Relaxed structures: ZrTaC2

In ZrTaC2, every Ta atom was replaced by V, Hf or W. Each began in the structure of ZrTaC2, and the atoms and the lattice relaxed within its symmetry.

ZrWC2 (P4/mmm), held on the lattice of ZrTaC2, relaxed in PBEsol:
{"group": "P4/mmm", "cell": {"a": 3.216, "c": 4.534}, "sites": [["C", "1b", 0, 0, 0.5], ["C", "1c", 0.5, 0.5, 0], ["W", "1a", 0, 0, 0], ["Zr", "1d", 0.5, 0.5, 0.5]]}
